Relaxed structures: SnGe

In SnGe, one Ge atom in 16 was replaced by B or As. All runs used one cell of 32 atoms, in which the atoms and the lattice relaxed.

SnGe (P4/nmm), relaxed in PBE (GPAW):
{"group": "P4/nmm", "origin": 2, "cell": {"a": 3.715, "c": 6.935}, "sites": [["Ge", "2c", 0.25, 0.25, 0.5976], ["Sn", "2c", 0.25, 0.25, 0.1729]]}

B substituting for Ge in SnGe (P4/nmm), 1 in 16, relaxed in PBE (GPAW):
{"group": "I4mm", "cell": {"a": 9.778, "c": 15.668}, "sites": [["B", "2a", 0, 0, 0.1794], ["Ge", "2a", 0, 0, 0.5806], ["Ge", "4b", 0, 0.5, 0.0712], ["Ge", "8c", 0.24, 0.24, 0.5767], ["Ge", "8d", 0, 0.2197, 0.1654], ["Ge", "8d", 0, 0.2683, 0.6674], ["Sn", "2a", 0, 0, 0.3311], ["Sn", "2a", 0, 0, 0.7776], ["Sn", "4b", 0, 0.5, 0.2969], ["Sn", "8c", 0.2465, 0.2465, 0.7902], ["Sn", "8d", 0, 0.2426, 0.9556], ["Sn", "8d", 0, 0.2658, 0.4434]]}

As substituting for Ge in SnGe (P4/nmm), 1 in 16, relaxed in PBE (GPAW):
{"group": "I4mm", "cell": {"a": 9.838, "c": 15.57}, "sites": [["As", "2a", 0, 0, 0.078], ["Ge", "2a", 0, 0, 0.5893], ["Ge", "4b", 0, 0.5, 0.0766], ["Ge", "8c", 0.2358, 0.2358, 0.579], ["Ge", "8d", 0, 0.2368, 0.1661], ["Ge", "8d", 0, 0.2672, 0.6745], ["Sn", "2a", 0, 0, 0.3081], ["Sn", "2a", 0, 0, 0.7897], ["Sn", "4b", 0, 0.5, 0.3031], ["Sn", "8c", 0.2492, 0.2492, 0.296], ["Sn", "8d", 0, 0.2513, 0.4487], ["Sn", "8d", 0, 0.252, 0.9546]]}
